Tetragonal In3Sc2Au2Zn from first principles

This crystal was derived from Mg3Sc2Au2Zn (P-4m2) by replacing Mg by In.

r2SCAN: meta-GGA DFT (our DFT code), gave the structure
HSE06: hybrid DFT (our DFT code), relaxed for itself
PBEsol: plane-wave DFT (our DFT code), relaxed for itself
SevenNet-l3i5: machine-learned potential, relaxed for itself

Computing times, on virtual CPUs of a shared AMD EPYC server
Method | k-points | One run
r2SCAN (our DFT code) | 8×8×6 | 96 s on 1 CPU
r2SCAN (VASP) | 8×8×6 | not given
PBEsol (our DFT code) | 8×8×6 | 53 s on 1 CPU
OFR2 (VASP) | 8×8×6 | not given
r2SCAN+SOC (our DFT code) | 8×8×6 | 2.3 min on 6 CPUs
HSE06 (our DFT code) | 7×7×5 | 1.9 min on 6 CPUs
sX-LDA (VASP) | 8×8×6 | not given
SevenNet-l3i5 | n/a | under 1 s on 1 CPU
One run is the wall time to compute the 8-atom cell from scratch, at fixed geometry with those k-points, plus any analysis of its bands, orbitals and charges, which differs between methods. sX-LDA (VASP) takes its exact exchange from every second k-point along each axis.

The cell's proportions changed by 27% as it relaxed. A machine-learned potential finds that this structure, once disturbed, distorts and gains at least 11 meV per atom. HSE06 tends to make a metal's bands too wide and its moments too large, so a GGA is often nearer to measurement. The density of states is a broadened average over interpolated bands, and can be 20% or more from the value at the Fermi level itself.

Property | Method and value
Formation energy (eV/atom) | r2SCAN gives −0.455, HSE06 gives −0.434, PBEsol gives −0.435, SevenNet-l3i5 gives −0.424
Volume per atom (Å³) | r2SCAN gives 19.83, HSE06 gives 19.98, PBEsol gives 19.35, SevenNet-l3i5 gives 20.06
Bulk modulus (GPa) | PBEsol gives 91, SevenNet-l3i5 gives 77
Density of states at E_F (states/eV per atom) | r2SCAN gives 0.39, HSE06 gives 0.30, PBEsol gives 0.42
Highest phonon at Γ (cm⁻¹) | PBEsol gives 223, SevenNet-l3i5 gives 173

It has no band gap in r2SCAN. It has none in HSE06 or sX-LDA either.

At 0 K, PBEsol finds no imaginary vibration at the zone centre, though SevenNet-l3i5 finds it unstable, with imaginary vibration in a supercell of 32 atoms (down to 54i cm⁻¹).

The crystal is tetragonal (P-4m2). Its primitive cell in extended XYZ format, in Å:
8
Lattice="4.4177 0 0 0 4.4177 0 0 0 8.1291" pbc="T T T"
In 0 0 0
In 0 2.209 5.957
In 2.209 0 2.173
Sc 0 2.209 2.145
Sc 2.209 0 5.984
Zn 2.209 2.209 4.065
Au 2.209 2.209 0
Au 0 0 4.065